Relaxed structures: W2MoN3

One point defect at a time was put into W2MoN3: W vacancy (site 2 of 2); Mo-on-W antisite (site 2 of 2). The perfect cell has 30 atoms. Its lattice was held, and the atoms relaxed.

W2MoN3 (Amm2), relaxed in r2SCAN (VASP):
{"group": "Amm2", "cell": {"a": 2.878, "b": 2.862, "c": 14.882}, "sites": [["Mo", "2a", 0, 0, 0.3321], ["N", "2b", 0.5, 0, 0.1116], ["N", "2b", 0.5, 0, 0.4462], ["N", "2b", 0.5, 0, 0.7755], ["W", "2a", 0, 0, 0.0006], ["W", "2a", 0, 0, 0.6674]]}

W2MoN3 (Amm2), relaxed in PBEsol (VASP):
{"group": "Amm2", "cell": {"a": 2.862, "b": 2.847, "c": 14.797}, "sites": [["Mo", "2b", 0.5, 0, 0.6677], ["N", "2a", 0, 0, 0.2242], ["N", "2a", 0, 0, 0.5542], ["N", "2a", 0, 0, 0.8885], ["W", "2b", 0.5, 0, 0.3325], ["W", "2b", 0.5, 0, 0.9997]]}

A neutral W vacancy (site 2 of 2) in W2MoN3 (Amm2), 30-atom cell, relaxed in r2SCAN (VASP):
29
Lattice="-2.8779 5.7233 0 -5.7557 -2.8617 0 2.8779 1.4308 7.441" pbc="T T T"
W -4.317 2.862 0.021
W -7.192 2.844 0.053
W -1.442 2.879 0.053
N -5.697 -0.014 1.631
N -2.878 0 1.618
N -0.059 0.014 1.631
N -5.692 2.87 1.653
N -2.941 2.854 1.653
W -4.303 -1.454 2.475
W -4.399 1.41 2.478
W -1.453 1.454 2.475
W -4.234 4.313 2.478
N -2.915 -1.433 4.09
N -5.658 1.428 4.145
N -2.84 1.433 4.09
N 0 1.431 4.075
N -2.976 4.296 4.145
Mo -1.431 2.853 4.928
Mo -1.446 5.732 4.928
Mo -4.308 0.042 4.965
Mo -1.448 -0.042 4.965
Mo -4.317 2.862 4.963
N -2.878 0 6.646
N -0.013 2.864 6.64
N -2.864 5.721 6.64
N -2.912 2.871 6.658
N 0.034 5.714 6.658
W -1.445 1.434 7.423
W 1.445 1.428 7.423

A neutral W vacancy (site 2 of 2) in W2MoN3 (Amm2), 30-atom cell, relaxed in PBEsol (VASP):
29
Lattice="-2.8616 5.6939 0 -5.7232 -2.8469 0 2.8616 1.4235 7.3987" pbc="T T T"
W -7.15 2.834 0.047
W -4.292 2.847 0.017
W -1.434 2.86 0.047
N -5.675 -0.013 1.625
N -2.862 0 1.611
N -0.048 0.013 1.625
N -2.916 2.842 1.645
N -5.669 2.852 1.645
W -4.277 -1.446 2.462
W -4.375 1.404 2.466
W -1.446 1.446 2.462
W -4.209 4.29 2.466
N -2.888 -1.428 4.074
N -5.643 1.42 4.121
N -2.836 1.428 4.074
N 0 1.423 4.059
N -2.942 4.274 4.121
Mo -4.286 0.035 4.937
Mo -1.437 -0.035 4.937
Mo -4.292 2.847 4.935
Mo -1.427 2.845 4.902
Mo -1.435 5.696 4.902
N -2.862 0 6.603
N -2.895 2.855 6.617
N -0.011 2.851 6.596
N -2.85 5.69 6.596
N 0.034 5.685 6.617
W -1.438 1.425 7.38
W 1.438 1.422 7.38

A neutral Mo-on-W antisite (site 2 of 2) in W2MoN3 (Amm2), 30-atom cell, relaxed in r2SCAN (VASP):
30
Lattice="-2.8779 5.7233 0 -5.7557 -2.8617 0 2.8779 1.4308 7.441" pbc="T T T"
W -4.317 -0.005 0.005
W -1.439 0.005 0.005
W -7.193 2.859 0.018
W -4.317 2.862 0.006
W -1.44 2.864 0.018
N -5.723 -0.012 1.654
N -2.878 0 1.657
N -0.033 0.012 1.654
N -5.726 2.872 1.654
N -2.908 2.852 1.654
W -4.315 -1.44 2.486
W -4.324 1.426 2.488
W -1.441 1.44 2.486
W -4.31 4.298 2.488
Mo -1.439 4.292 2.496
N -5.72 1.427 4.115
N -2.874 1.434 4.098
N 0 1.431 4.095
N -5.759 4.289 4.098
N -2.914 4.296 4.115
Mo -4.314 0.003 4.947
Mo -1.442 -0.003 4.947
Mo -1.439 2.868 4.938
Mo -1.439 5.717 4.938
Mo -4.317 2.862 4.951
N -2.878 0 6.642
N 0 0 6.637
N -2.88 2.861 6.645
N 0 2.862 6.637
N 0.002 5.724 6.645

A neutral Mo-on-W antisite (site 2 of 2) in W2MoN3 (Amm2), 30-atom cell, relaxed in PBEsol (VASP):
30
Lattice="-2.8616 5.6939 0 -5.7232 -2.8469 0 2.8616 1.4235 7.3987" pbc="T T T"
W -4.293 -0.004 0.002
W -1.431 0.004 0.002
W -7.153 2.845 0.014
W -4.292 2.847 0.003
W -1.432 2.849 0.014
N -5.698 -0.01 1.644
N -2.862 0 1.648
N -0.025 0.01 1.644
N -2.886 2.838 1.645
N -5.699 2.856 1.645
W -4.29 -1.432 2.473
W -4.301 1.419 2.475
W -1.433 1.432 2.473
W -4.284 4.275 2.475
Mo -1.431 4.27 2.483
N -5.696 1.42 4.095
N -2.86 1.427 4.08
N 0 1.423 4.078
N -5.725 4.267 4.08
N -2.888 4.274 4.095
Mo -4.29 0.001 4.92
Mo -1.433 -0.001 4.92
Mo -4.292 2.847 4.925
Mo -1.431 2.854 4.912
Mo -1.431 5.687 4.912
N -2.862 0 6.599
N -0.001 0 6.595
N -2.863 2.846 6.602
N 0.001 2.847 6.595
N 0.002 5.694 6.602
